Computed properties of MgTaRh2 (I4/mmm)

The starting structure is a calculated one from the Open Quantum Materials Database.

How was it computed?
Our DFT code relaxed the cell in r2SCAN, with our DFT code's soft PAW datasets, plane waves to 500 eV, Gaussian smearing of 0.1 eV. That geometry also served for the hybrid HSE06 (our DFT code). A copy was also relaxed with PBEsol (our DFT code) and the machine-learned potential PET-OMAD-S.

Computing times, on virtual CPUs of a shared AMD EPYC server
Method | k-points | One run
r2SCAN (our DFT code) | 12×12×12 | 49 s on 1 CPU
r2SCAN (VASP) | 12×12×12 | not given
PBEsol (our DFT code) | 12×12×12 | 31 s on 1 CPU
r2SCAN (our DFT code, second run) | 12×12×12 | 40 s on 1 CPU
HSE06 (our DFT code) | 11×11×11 | 44 s on 8 CPUs
HISS (our DFT code) | 11×11×11 | 57 s on 8 CPUs
PET-OMAD-S | n/a | under 1 s on 1 CPU
PBEsol+DMFT (w2dynamics) | 10×10×10 | not given
One run is the wall time to compute the 4-atom cell from scratch, at fixed geometry with those k-points, plus any analysis of its bands, orbitals and charges, which differs between methods. DMFT's k-points and times are for primitive cells, which can have fewer atoms, and one run covers its bands and all the iterations of its loop.

The Fermi velocity is from interpolated bands, which at times puts it 10 to 20% too low. HSE06 tends to make a metal's bands too wide and its moments too large, so a GGA is often nearer to measurement. The density of states is a broadened average over interpolated bands, and can be 20% or more from the value at the Fermi level itself.

Where are the atoms?
The crystal is tetragonal (I4/mmm). Its primitive cell in POSCAR format:
MgTaRh2
1.0
-2.1251 2.1251 3.3666
2.1251 -2.1251 3.3666
2.1251 2.1251 -3.3666
Mg Rh Ta
1 2 1
Direct
0 0 0
0.75 0.25 0.5
0.25 0.75 0.5
0.5 0.5 0

What does the calculation predict?
Formation energy (eV/atom): r2SCAN gives −0.616, PBEsol gives −0.547, PET-OMAD-S gives −0.555
Volume per atom (Å³): r2SCAN gives 15.20, PBEsol gives 15.01, PET-OMAD-S gives 14.99
Bulk modulus (GPa): PBEsol gives 206, PET-OMAD-S gives 196
Density of states at E_F (states/eV per atom): r2SCAN gives 0.34, HSE06 gives 0.26, PBEsol gives 0.37
Shear modulus (GPa): PBEsol gives 79, PET-OMAD-S gives 78
Debye temperature from elasticity (K): PBEsol gives 357, PET-OMAD-S gives 353
Highest phonon at Γ (cm⁻¹): PBEsol gives 330, PET-OMAD-S gives 324
Mean Fermi velocity (10⁵ m/s): r2SCAN gives 5.7, HSE06 gives 7.1, PBEsol gives 5.4

It has no band gap in r2SCAN, and the states at the Fermi level are mainly Rh d and Ta d. It has none in HSE06 or HISS either. Dynamical mean-field theory (PBEsol+DMFT in w2dynamics; U = 4.5 eV and J = 0.67 eV on Rh d) describes the paramagnet at 600 K. Such results depend on U and J. The paramagnet is a Fermi liquid. It has a mass enhancement of 1.1 and no large unscreened d moment.

What is known of its stability?
At 0 K, PBEsol finds no imaginary vibration at the zone centre.